Relaxed structures: W2MoSi6

In W2MoSi6, every W atom was replaced by Ru, Hf or Ta. Each began in the structure of W2MoSi6, and the atoms and the lattice relaxed within its symmetry.

W2MoSi6 (I4/mmm), relaxed in r2SCAN (VASP):
{"group": "I4/mmm", "cell": {"a": 3.211, "c": 23.422}, "sites": [["Mo", "2a", 0, 0, 0], ["Si", "4e", 0, 0, 0.1116], ["Si", "4e", 0, 0, 0.2217], ["Si", "4e", 0, 0, 0.4452], ["W", "4e", 0, 0, 0.3333]]}

W2MoSi6 (I4/mmm), relaxed in LDA (SIESTA):
{"group": "I4/mmm", "cell": {"a": 3.187, "c": 23.366}, "sites": [["Mo", "2a", 0, 0, 0], ["Si", "4e", 0, 0, 0.1114], ["Si", "4e", 0, 0, 0.2218], ["Si", "4e", 0, 0, 0.4451], ["W", "4e", 0, 0, 0.3333]]}

Ru2MoSi6 (I4/mmm), unstable to distortion according to a learned potential, relaxed in PBEsol (VASP):
{"group": "I4/mmm", "cell": {"a": 3.208, "c": 22.83}, "sites": [["Mo", "2a", 0, 0, 0], ["Ru", "4e", 0, 0, 0.3317], ["Si", "4e", 0, 0, 0.1136], ["Si", "4e", 0, 0, 0.2213], ["Si", "4e", 0, 0, 0.4434]]}

Ru2MoSi6 (I4/mmm), unstable to distortion according to a learned potential, relaxed in LDA (SIESTA):
{"group": "I4/mmm", "cell": {"a": 3.195, "c": 22.8}, "sites": [["Mo", "2a", 0, 0, 0], ["Ru", "4e", 0, 0, 0.3318], ["Si", "4e", 0, 0, 0.1134], ["Si", "4e", 0, 0, 0.2214], ["Si", "4e", 0, 0, 0.4435]]}

Hf2MoSi6 (I4/mmm), relaxed in PBEsol (VASP):
{"group": "I4/mmm", "cell": {"a": 3.219, "c": 25.816}, "sites": [["Hf", "4e", 0, 0, 0.3368], ["Mo", "2a", 0, 0, 0], ["Si", "4e", 0, 0, 0.1005], ["Si", "4e", 0, 0, 0.2275], ["Si", "4e", 0, 0, 0.4493]]}

Hf2MoSi6 (I4/mmm), relaxed in LDA (SIESTA):
{"group": "I4/mmm", "cell": {"a": 3.201, "c": 25.619}, "sites": [["Hf", "4e", 0, 0, 0.3367], ["Mo", "2a", 0, 0, 0], ["Si", "4e", 0, 0, 0.101], ["Si", "4e", 0, 0, 0.2272], ["Si", "4e", 0, 0, 0.449]]}

Ta2MoSi6 (I4/mmm), relaxed in PBEsol (VASP):
{"group": "I4/mmm", "cell": {"a": 3.233, "c": 24.16}, "sites": [["Mo", "2a", 0, 0, 0], ["Si", "4e", 0, 0, 0.1089], ["Si", "4e", 0, 0, 0.2227], ["Si", "4e", 0, 0, 0.4463], ["Ta", "4e", 0, 0, 0.3345]]}

Ta2MoSi6 (I4/mmm), relaxed in LDA (SIESTA):
{"group": "I4/mmm", "cell": {"a": 3.216, "c": 24.004}, "sites": [["Mo", "2a", 0, 0, 0], ["Si", "4e", 0, 0, 0.1093], ["Si", "4e", 0, 0, 0.2226], ["Si", "4e", 0, 0, 0.4461], ["Ta", "4e", 0, 0, 0.3344]]}

Hf2MoSi6 (I4/mmm), held on the lattice of W2MoSi6, relaxed in r2SCAN (VASP):
{"group": "I4/mmm", "cell": {"a": 3.211, "c": 23.423}, "sites": [["Hf", "4e", 0, 0, 0.3358], ["Mo", "2a", 0, 0, 0], ["Si", "4e", 0, 0, 0.1048], ["Si", "4e", 0, 0, 0.2254], ["Si", "4e", 0, 0, 0.4475]]}

Hf2MoSi6 (I4/mmm), held on the lattice of W2MoSi6, relaxed in PBEsol (VASP):
{"group": "I4/mmm", "cell": {"a": 3.201, "c": 23.451}, "sites": [["Hf", "4e", 0, 0, 0.3357], ["Mo", "2a", 0, 0, 0], ["Si", "4e", 0, 0, 0.1049], ["Si", "4e", 0, 0, 0.2254], ["Si", "4e", 0, 0, 0.4474]]}

Hf2MoSi6 (I4/mmm), held on the lattice of W2MoSi6, relaxed in LDA (SIESTA):
{"group": "I4/mmm", "cell": {"a": 3.187, "c": 23.365}, "sites": [["Hf", "4e", 0, 0, 0.3356], ["Mo", "2a", 0, 0, 0], ["Si", "4e", 0, 0, 0.1052], ["Si", "4e", 0, 0, 0.2253], ["Si", "4e", 0, 0, 0.4472]]}
